Relaxed structures: BaCdAu2Zn

In BaCdAu2Zn, every Au atom was replaced by Cu or Ag. Each began in the structure of BaCdAu2Zn, and the atoms and the lattice relaxed within its symmetry.

BaCdAu2Zn (started in F222), relaxed in BEEF-vdW (VASP):
{"group": "I-4m2", "cell": {"a": 4.527, "c": 12.823}, "sites": [["Au", "4e", 0, 0, 0.3866], ["Ba", "2a", 0, 0, 0], ["Cd", "2d", 0, 0.5, 0.75], ["Zn", "2c", 0, 0.5, 0.25]]}

BaCdAu2Zn (started in F222), relaxed in r2SCAN+SOC (our DFT code):
{"group": "I-4m2", "cell": {"a": 4.48, "c": 12.078}, "sites": [["Au", "4e", 0, 0, 0.3827], ["Ba", "2a", 0, 0, 0], ["Cd", "2d", 0, 0.5, 0.75], ["Zn", "2c", 0, 0.5, 0.25]]}

BaCdAu2Zn (started in F222), relaxed in HISS (our DFT code):
{"group": "I-4m2", "cell": {"a": 4.518, "c": 12.19}, "sites": [["Au", "4e", 0, 0, 0.3835], ["Ba", "2a", 0, 0, 0], ["Cd", "2d", 0, 0.5, 0.75], ["Zn", "2c", 0, 0.5, 0.25]]}

BaCdAu2Zn (started in F222), relaxed in HSE06 (our DFT code):
{"group": "I-4m2", "cell": {"a": 4.517, "c": 12.238}, "sites": [["Au", "4e", 0, 0, 0.3839], ["Ba", "2a", 0, 0, 0], ["Cd", "2c", 0, 0.5, 0.25], ["Zn", "2d", 0, 0.5, 0.75]]}

BaCdCu2Zn (I-4m2), relaxed in PBEsol (our DFT code) (doubtful: it relaxed to a cell whose proportions differ from the given one's by over 8%):
{"group": "I-4m2", "cell": {"a": 4.352, "c": 11.001}, "sites": [["Ba", "2a", 0, 0, 0], ["Cd", "2d", 0, 0.5, 0.75], ["Cu", "4e", 0, 0, 0.3865], ["Zn", "2c", 0, 0.5, 0.25]]}

BaCdCu2Zn (I-4m2), relaxed in BEEF-vdW (VASP):
{"group": "I-4m2", "cell": {"a": 4.5, "c": 11.532}, "sites": [["Ba", "2a", 0, 0, 0], ["Cd", "2d", 0, 0.5, 0.75], ["Cu", "4e", 0, 0, 0.389], ["Zn", "2c", 0, 0.5, 0.25]]}

BaCdCu2Zn (I-4m2), relaxed in r2SCAN+SOC (our DFT code):
{"group": "I-4m2", "cell": {"a": 4.438, "c": 11.006}, "sites": [["Ba", "2a", 0, 0, 0], ["Cd", "2d", 0, 0.5, 0.75], ["Cu", "4e", 0, 0, 0.3847], ["Zn", "2c", 0, 0.5, 0.25]]}

BaCdCu2Zn (I-4m2), relaxed in HSE06 (our DFT code):
{"group": "I-4m2", "cell": {"a": 4.487, "c": 11.292}, "sites": [["Ba", "2a", 0, 0, 0], ["Cd", "2d", 0, 0.5, 0.75], ["Cu", "4e", 0, 0, 0.3846], ["Zn", "2c", 0, 0.5, 0.25]]}

BaCdAg2Zn (started in F222), relaxed in PBEsol (our DFT code) (doubtful: it relaxed to a cell whose proportions differ from the given one's by over 8%):
{"group": "I-4m2", "cell": {"a": 4.555, "c": 11.609}, "sites": [["Ag", "4e", 0, 0, 0.3813], ["Ba", "2a", 0, 0, 0], ["Cd", "2d", 0, 0.5, 0.75], ["Zn", "2c", 0, 0.5, 0.25]]}

BaCdAg2Zn (started in F222), relaxed in BEEF-vdW (VASP):
{"group": "I-4m2", "cell": {"a": 4.653, "c": 12.494}, "sites": [["Ag", "4e", 0, 0, 0.3855], ["Ba", "2a", 0, 0, 0], ["Cd", "2d", 0, 0.5, 0.75], ["Zn", "2c", 0, 0.5, 0.25]]}

BaCdAg2Zn (F222), relaxed in r2SCAN+SOC (our DFT code):
{"group": "F222", "cell": {"a": 6.553, "b": 6.555, "c": 11.668}, "sites": [["Ag", "8g", 0, 0, 0.3799], ["Ba", "4a", 0, 0, 0], ["Cd", "4c", 0.25, 0.25, 0.25], ["Zn", "4d", 0.25, 0.25, 0.75]]}

BaCdAg2Zn (F222), relaxed in HISS (our DFT code):
{"group": "F222", "cell": {"a": 6.622, "b": 6.623, "c": 11.853}, "sites": [["Ag", "8g", 0, 0, 0.38], ["Ba", "4a", 0, 0, 0], ["Cd", "4c", 0.25, 0.25, 0.25], ["Zn", "4d", 0.25, 0.25, 0.75]]}

BaCdAg2Zn (started in F222), relaxed in HSE06 (our DFT code):
{"group": "I-4m2", "cell": {"a": 4.678, "c": 11.881}, "sites": [["Ag", "4e", 0, 0, 0.3807], ["Ba", "2a", 0, 0, 0], ["Cd", "2d", 0, 0.5, 0.75], ["Zn", "2c", 0, 0.5, 0.25]]}

BaCdCu2Zn (I-4m2), held on the lattice of BaCdAu2Zn, relaxed in r2SCAN (our DFT code):
{"group": "I-4m2", "cell": {"a": 4.485, "c": 12.156}, "sites": [["Ba", "2a", 0, 0, 0], ["Cd", "2d", 0, 0.5, 0.75], ["Cu", "4e", 0, 0, 0.3778], ["Zn", "2c", 0, 0.5, 0.25]]}

BaCdCu2Zn (started in I-4m2), held on the lattice of BaCdAu2Zn, relaxed in PBEsol (our DFT code) (doubtful: it relaxed to a cell whose proportions differ from the given one's by over 8%):
{"group": "F222", "cell": {"a": 6.241, "b": 6.245, "c": 12.099}, "sites": [["Ba", "4a", 0, 0, 0], ["Cd", "4c", 0.25, 0.25, 0.25], ["Cu", "8g", 0, 0, 0.3843], ["Zn", "4d", 0.25, 0.25, 0.75]]}

BaCdCu2Zn (I-4m2), held on the lattice of BaCdAu2Zn, relaxed in BEEF-vdW (VASP):
{"group": "I-4m2", "cell": {"a": 4.529, "c": 12.812}, "sites": [["Ba", "2a", 0, 0, 0], ["Cd", "2d", 0, 0.5, 0.75], ["Cu", "4e", 0, 0, 0.3908], ["Zn", "2c", 0, 0.5, 0.25]]}

BaCdCu2Zn (I-4m2), held on the lattice of BaCdAu2Zn, relaxed in r2SCAN+SOC (our DFT code):
{"group": "I-4m2", "cell": {"a": 4.477, "c": 12.089}, "sites": [["Ba", "2a", 0, 0, 0], ["Cd", "2d", 0, 0.5, 0.75], ["Cu", "4e", 0, 0, 0.38], ["Zn", "2c", 0, 0.5, 0.25]]}

BaCdCu2Zn (I-4m2), held on the lattice of BaCdAu2Zn, relaxed in HSE06 (our DFT code):
{"group": "I-4m2", "cell": {"a": 4.518, "c": 12.233}, "sites": [["Ba", "2a", 0, 0, 0], ["Cd", "2d", 0, 0.5, 0.75], ["Cu", "4e", 0, 0, 0.3821], ["Zn", "2c", 0, 0.5, 0.25]]}
